Relaxed structures: RbNaH2O2

In RbNaH2O2, one Rb atom in 6 was replaced by Cs or Ba. All runs used one cell of 36 atoms, in which the atoms and the lattice relaxed.

RbNaH2O2 (Pm), relaxed in PBE:
{"group": "Pm", "cell": {"a": 4.296, "b": 4.13, "c": 6.149, "beta": 107.65}, "sites": [["H", "1a", 0.9193, 0, 0.3682], ["H", "1b", 0.0957, 0.5, 0.6386], ["Na", "1a", 0.5431, 0, 0.8394], ["O", "1a", 0.8018, 0, 0.2066], ["O", "1b", 0.3256, 0.5, 0.7254], ["Rb", "1b", 0.3145, 0.5, 0.2219]]}

RbNaH2O2 (Pm), relaxed in r2SCAN+rVV10:
{"group": "Pm", "cell": {"a": 4.191, "b": 4.005, "c": 5.906, "beta": 110.24}, "sites": [["H", "1a", 0.9515, 0, 0.3921], ["H", "1b", 0.0699, 0.5, 0.606], ["Na", "1a", 0.5553, 0, 0.835], ["O", "1a", 0.8103, 0, 0.2246], ["O", "1b", 0.2965, 0.5, 0.723], ["Rb", "1b", 0.3165, 0.5, 0.2193]]}

Cs substituting for Rb in RbNaH2O2 (Pm), 1 in 6, relaxed in PBE:
36
Lattice="0 8.2965 0 6.3476 -4.1482 -5.8763 -6.7245 4.1482 -5.9127" pbc="T T T"
Cs 0.49 2.074 -10.483
Rb 0.626 6.222 -10.492
H -1.539 4.413 -9.674
H -1.539 8.032 -9.674
H 3.215 -2.074 -8.046
H -1.215 2.074 -7.952
H 2.974 2.074 -8.035
H -1.347 6.222 -7.979
O 3.841 2.074 -7.597
O -4.543 6.222 -7.592
O -0.478 6.222 -7.551
O -4.71 10.371 -7.51
O 3.967 -2.074 -7.432
O -0.429 2.074 -7.384
Na -3.934 4.133 -6.863
Na -3.934 8.311 -6.863
Na 0.244 -0.031 -6.796
Na 4.576 0.049 -6.837
Na 4.576 4.099 -6.837
Na 0.244 4.18 -6.796
O 0.708 -0.038 -4.652
O 5.003 0.052 -4.688
O -3.568 4.075 -4.695
O 5.003 4.096 -4.688
O 0.708 4.187 -4.652
O -3.568 8.37 -4.695
Rb 2.827 2.074 -4.631
Rb -1.436 6.222 -4.571
Rb 2.953 6.222 -4.567
Rb -1.397 2.074 -4.518
H -3.407 4.238 -3.753
H -3.407 8.207 -3.753
H 0.935 -0.069 -3.712
H 0.935 4.217 -3.712
H 1.323 2.074 -2.131
H 1.215 6.222 -2.146

Ba substituting for Rb in RbNaH2O2 (Pm), 1 in 6, relaxed in PBE:
36
Lattice="0 8.319 0 6.1105 -4.1595 -5.8121 -6.6517 4.1595 -6.0459" pbc="T T T"
O -1.591 3.982 -10.735
O -1.591 8.497 -10.735
Rb 0.342 6.239 -10.523
Ba 0.352 2.08 -10.41
H -1.734 4.236 -9.806
H -1.734 8.243 -9.806
H 3.123 2.08 -7.966
H -1.26 6.239 -7.934
H 2.795 6.239 -7.866
H -1.179 2.08 -7.844
O -0.21 2.08 -7.72
O -4.773 10.399 -7.678
O 3.738 -2.08 -7.625
O -0.347 6.239 -7.588
O 3.942 2.08 -7.442
O -5.124 6.239 -7.238
Na -4.093 4.155 -6.983
Na -4.093 8.323 -6.983
Na 4.591 -0.066 -6.891
Na 0.343 -0.026 -6.912
Na 0.343 4.186 -6.912
Na 4.591 4.225 -6.891
Rb 2.751 2.08 -4.751
O 0.655 0.071 -4.717
O 0.655 4.088 -4.717
O -3.793 4.333 -4.748
Rb -1.457 6.239 -4.663
O -3.793 8.146 -4.748
Rb -1.424 2.08 -4.614
Rb 2.76 6.239 -4.544
H -3.516 4.037 -3.865
H -3.516 8.441 -3.865
H 0.765 -0.1 -3.767
H 0.765 4.26 -3.767
H 0.94 2.08 -1.967
H 0.954 6.239 -1.941
